Crystal record: Ti4TaNbAu2N2 (I4/mmm)

Ti4TaNbAu2N2 was derived from Ti2TaAuN (P4/mmm) by replacing 50% of the Ta by Nb in an ordered pattern.

Method
Structure relaxed by r2SCAN in our DFT code. Relaxed separately: the hybrid HSE06 (our DFT code) and PBEsol (our DFT code).

Computing times, on virtual CPUs of a shared Intel Xeon server
Method | k-points | One run
r2SCAN (our DFT code) | 8×8×8 | 99 s on 1 CPU
PBEsol (our DFT code) | 8×8×8 | 52 s on 1 CPU
MS-B86bl (VASP) | 8×8×8 | not given
r2SCAN+SOC (our DFT code) | 8×8×8 | 1.8 min on 2 CPUs
HSE06 (our DFT code) | 8×8×8 | 70 s on 12 CPUs
PBEsol+DMFT (w2dynamics) | 8×8×8 | not given
One run is the wall time to compute the 10-atom cell from scratch, at fixed geometry with those k-points, plus any analysis of its bands, orbitals and charges, which differs between methods. DMFT's k-points and times are for primitive cells, which can have fewer atoms, and one run covers its bands and all the iterations of its loop.

HSE06 tends to make a metal's bands too wide and its moments too large, so a GGA is often nearer to measurement. The density of states is a broadened average over interpolated bands, and can be 20% or more from the value at the Fermi level itself.

Structure
data_Ti4TaNbAu2N2
_symmetry_space_group_name_H-M 'I4/mmm'
_symmetry_Int_Tables_number 139
_cell_length_a 5.859
_cell_length_b 5.859
_cell_length_c 8.374
_cell_angle_alpha 90
_cell_angle_beta 90
_cell_angle_gamma 90
loop_
_atom_site_label
_atom_site_fract_x
_atom_site_fract_y
_atom_site_fract_z
N1 0 0 0.2516
Ti1 0.25 0.25 0.25
Nb1 0 0 0
Ta1 0 0 0.5
Au1 0 0.5 0

Properties
Formation energy (eV/atom): r2SCAN gives −0.935, HSE06 gives −0.898, PBEsol gives −0.961
Volume per atom (Å³): r2SCAN gives 14.37, HSE06 gives 14.28, PBEsol gives 14.08
Bulk modulus (GPa): PBEsol gives 214
Density of states within 0.4 eV of E_F (states/eV per atom): r2SCAN gives 0.81, HSE06 gives 0.50, PBEsol gives 0.83
Shear modulus (GPa): PBEsol gives 60
Debye temperature from elasticity (K): PBEsol gives 334

It has no band gap in r2SCAN, and the states at the Fermi level are mainly Ti d. It has none in HSE06 either. The machine-learned potential MACE-MPA-0 disagrees on the shear modulus, giving 86 GPa. Dynamical mean-field theory (PBEsol+DMFT in w2dynamics; U = 3.1 eV and J = 0.48 eV on Nb d; U = 4.6 eV and J = 0.57 eV on Ti d; a static U of 6 eV on N p) describes the paramagnet at 600 K. Such results depend on U and J, and some true Mott insulators stay metals. The paramagnet is a Fermi liquid. It has a mass enhancement of 1.3 and no large unscreened d moment.

Stability
At 0 K, r2SCAN finds it unstable, with imaginary vibration at the zone centre (down to 39i cm⁻¹).